Relaxed structures: Cu4SbAs

A uniaxial stress strained Cu4SbAs along [100]. Positive strain is tensile. The atoms and the rest of the lattice relaxed, so that the only stress is the imposed one.

Cu4SbAs (P4mm), -2% uniaxial strain along [100], relaxed in PBEsol (VASP):
{"group": "Pmm2", "cell": {"a": 3.79, "b": 3.889, "c": 5.987}, "sites": [["As", "1a", 0, 0, 0.2925], ["Cu", "1a", 0, 0, 0.7155], ["Cu", "1b", 0, 0.5, 0.009], ["Cu", "1c", 0.5, 0, 0.011], ["Cu", "1d", 0.5, 0.5, 0.2754], ["Sb", "1d", 0.5, 0.5, 0.6965]]}

Cu4SbAs (P4mm), -1% uniaxial strain along [100], relaxed in PBEsol (VASP):
{"group": "Pmm2", "cell": {"a": 3.828, "b": 3.878, "c": 5.966}, "sites": [["As", "1a", 0, 0, 0.292], ["Cu", "1a", 0, 0, 0.7157], ["Cu", "1b", 0, 0.5, 0.0096], ["Cu", "1c", 0.5, 0, 0.0106], ["Cu", "1d", 0.5, 0.5, 0.2748], ["Sb", "1d", 0.5, 0.5, 0.6973]]}

Cu4SbAs (P4mm), +1% uniaxial strain along [100], relaxed in PBEsol (VASP):
{"group": "Pmm2", "cell": {"a": 3.856, "b": 3.906, "c": 5.927}, "sites": [["As", "1a", 0, 0, 0.7089], ["Cu", "1a", 0, 0, 0.2838], ["Cu", "1b", 0, 0.5, 0.9902], ["Cu", "1c", 0.5, 0, 0.9891], ["Cu", "1d", 0.5, 0.5, 0.7264], ["Sb", "1d", 0.5, 0.5, 0.3015]]}

Cu4SbAs (P4mm), +2% uniaxial strain along [100], relaxed in PBEsol (VASP):
{"group": "Pmm2", "cell": {"a": 3.848, "b": 3.944, "c": 5.908}, "sites": [["As", "1a", 0, 0, 0.7094], ["Cu", "1a", 0, 0, 0.2836], ["Cu", "1b", 0, 0.5, 0.9906], ["Cu", "1c", 0.5, 0, 0.9885], ["Cu", "1d", 0.5, 0.5, 0.727], ["Sb", "1d", 0.5, 0.5, 0.3009]]}

Cu4SbAs (P4mm), +2% uniaxial strain along [100], other dimensions held, relaxed in PBEsol (VASP):
{"group": "Pmm2", "cell": {"a": 3.867, "b": 3.944, "c": 5.947}, "sites": [["As", "1a", 0, 0, 0.7101], ["Cu", "1a", 0, 0, 0.2834], ["Cu", "1b", 0, 0.5, 0.9903], ["Cu", "1c", 0.5, 0, 0.9886], ["Cu", "1d", 0.5, 0.5, 0.7268], ["Sb", "1d", 0.5, 0.5, 0.3008]]}
